Relaxed structures: Ta2Ru3IrAl2

In Ta2Ru3IrAl2, every Ru atom was replaced by Cu, Mo or W. Each began in the structure of Ta2Ru3IrAl2, and the atoms and the lattice relaxed within its symmetry.

Ta2Ru3IrAl2 (P4mm), relaxed in BEEF-vdW (VASP):
{"group": "P4mm", "cell": {"a": 3.101, "c": 12.415}, "sites": [["Al", "1a", 0, 0, 0.5043], ["Al", "1a", 0, 0, 0.9981], ["Ir", "1b", 0.5, 0.5, 0.3852], ["Ru", "1b", 0.5, 0.5, 0.1166], ["Ru", "1b", 0.5, 0.5, 0.6236], ["Ru", "1b", 0.5, 0.5, 0.8764], ["Ta", "1a", 0, 0, 0.2447], ["Ta", "1a", 0, 0, 0.7511]]}

Ta2Cu3IrAl2 (P4mm), relaxed in PBEsol (our DFT code):
{"group": "P4mm", "cell": {"a": 2.866, "c": 13.496}, "sites": [["Al", "1a", 0, 0, 0.5036], ["Al", "1a", 0, 0, 0.9985], ["Cu", "1b", 0.5, 0.5, 0.1094], ["Cu", "1b", 0.5, 0.5, 0.6153], ["Cu", "1b", 0.5, 0.5, 0.8877], ["Ir", "1b", 0.5, 0.5, 0.3866], ["Ta", "1a", 0, 0, 0.2476], ["Ta", "1a", 0, 0, 0.7514]]}

Ta2Cu3IrAl2 (P4mm), relaxed in BEEF-vdW (VASP):
{"group": "P4mm", "cell": {"a": 2.903, "c": 13.738}, "sites": [["Al", "1a", 0, 0, 0.5024], ["Al", "1a", 0, 0, 0.9989], ["Cu", "1b", 0.5, 0.5, 0.1103], ["Cu", "1b", 0.5, 0.5, 0.6144], ["Cu", "1b", 0.5, 0.5, 0.8876], ["Ir", "1b", 0.5, 0.5, 0.387], ["Ta", "1a", 0, 0, 0.2485], ["Ta", "1a", 0, 0, 0.7509]]}

Ta2Mo3IrAl2 (P4mm), relaxed in PBEsol (our DFT code):
{"group": "P4mm", "cell": {"a": 3.261, "c": 11.694}, "sites": [["Al", "1a", 0, 0, 0.0007], ["Al", "1a", 0, 0, 0.5002], ["Ir", "1b", 0.5, 0.5, 0.3768], ["Mo", "1b", 0.5, 0.5, 0.1159], ["Mo", "1b", 0.5, 0.5, 0.6241], ["Mo", "1b", 0.5, 0.5, 0.8829], ["Ta", "1a", 0, 0, 0.2483], ["Ta", "1a", 0, 0, 0.7511]]}

Ta2Mo3IrAl2 (P4mm), relaxed in BEEF-vdW (VASP):
{"group": "P4mm", "cell": {"a": 3.299, "c": 11.818}, "sites": [["Al", "1a", 0, 0, 0.0005], ["Al", "1a", 0, 0, 0.5007], ["Ir", "1b", 0.5, 0.5, 0.3766], ["Mo", "1b", 0.5, 0.5, 0.115], ["Mo", "1b", 0.5, 0.5, 0.6236], ["Mo", "1b", 0.5, 0.5, 0.8842], ["Ta", "1a", 0, 0, 0.2482], ["Ta", "1a", 0, 0, 0.7512]]}

Ta2W3IrAl2 (P4mm), relaxed in PBEsol (our DFT code):
{"group": "P4mm", "cell": {"a": 3.281, "c": 11.657}, "sites": [["Al", "1a", 0, 0, 0.0004], ["Al", "1a", 0, 0, 0.4997], ["Ir", "1b", 0.5, 0.5, 0.3781], ["Ta", "1a", 0, 0, 0.2489], ["Ta", "1a", 0, 0, 0.7507], ["W", "1b", 0.5, 0.5, 0.1168], ["W", "1b", 0.5, 0.5, 0.6235], ["W", "1b", 0.5, 0.5, 0.8819]]}

Ta2W3IrAl2 (P4mm), relaxed in BEEF-vdW (VASP):
{"group": "P4mm", "cell": {"a": 3.315, "c": 11.785}, "sites": [["Al", "1a", 0, 0, 0], ["Al", "1a", 0, 0, 0.5004], ["Ir", "1b", 0.5, 0.5, 0.3782], ["Ta", "1a", 0, 0, 0.2485], ["Ta", "1a", 0, 0, 0.7509], ["W", "1b", 0.5, 0.5, 0.116], ["W", "1b", 0.5, 0.5, 0.6231], ["W", "1b", 0.5, 0.5, 0.8829]]}

Ta2Cu3IrAl2 (P4mm), held on the lattice of Ta2Ru3IrAl2, relaxed in r2SCAN (our DFT code):
{"group": "P4mm", "cell": {"a": 3.071, "c": 12.358}, "sites": [["Al", "1a", 0, 0, 0.5068], ["Al", "1a", 0, 0, 0.9992], ["Cu", "1b", 0.5, 0.5, 0.1092], ["Cu", "1b", 0.5, 0.5, 0.6138], ["Cu", "1b", 0.5, 0.5, 0.8874], ["Ir", "1b", 0.5, 0.5, 0.3841], ["Ta", "1a", 0, 0, 0.2468], ["Ta", "1a", 0, 0, 0.7528]]}

Ta2Cu3IrAl2 (P4mm), held on the lattice of Ta2Ru3IrAl2, relaxed in PBEsol (our DFT code):
{"group": "P4mm", "cell": {"a": 3.06, "c": 12.307}, "sites": [["Al", "1a", 0, 0, 0.5069], ["Al", "1a", 0, 0, 0.9992], ["Cu", "1b", 0.5, 0.5, 0.1091], ["Cu", "1b", 0.5, 0.5, 0.6144], ["Cu", "1b", 0.5, 0.5, 0.887], ["Ir", "1b", 0.5, 0.5, 0.3838], ["Ta", "1a", 0, 0, 0.2466], ["Ta", "1a", 0, 0, 0.753]]}

Ta2Cu3IrAl2 (P4mm), held on the lattice of Ta2Ru3IrAl2, relaxed in BEEF-vdW (VASP):
{"group": "P4mm", "cell": {"a": 3.101, "c": 12.419}, "sites": [["Al", "1a", 0, 0, 0.5062], ["Al", "1a", 0, 0, 0.9995], ["Cu", "1b", 0.5, 0.5, 0.1099], ["Cu", "1b", 0.5, 0.5, 0.614], ["Cu", "1b", 0.5, 0.5, 0.8869], ["Ir", "1b", 0.5, 0.5, 0.3833], ["Ta", "1a", 0, 0, 0.2473], ["Ta", "1a", 0, 0, 0.7528]]}
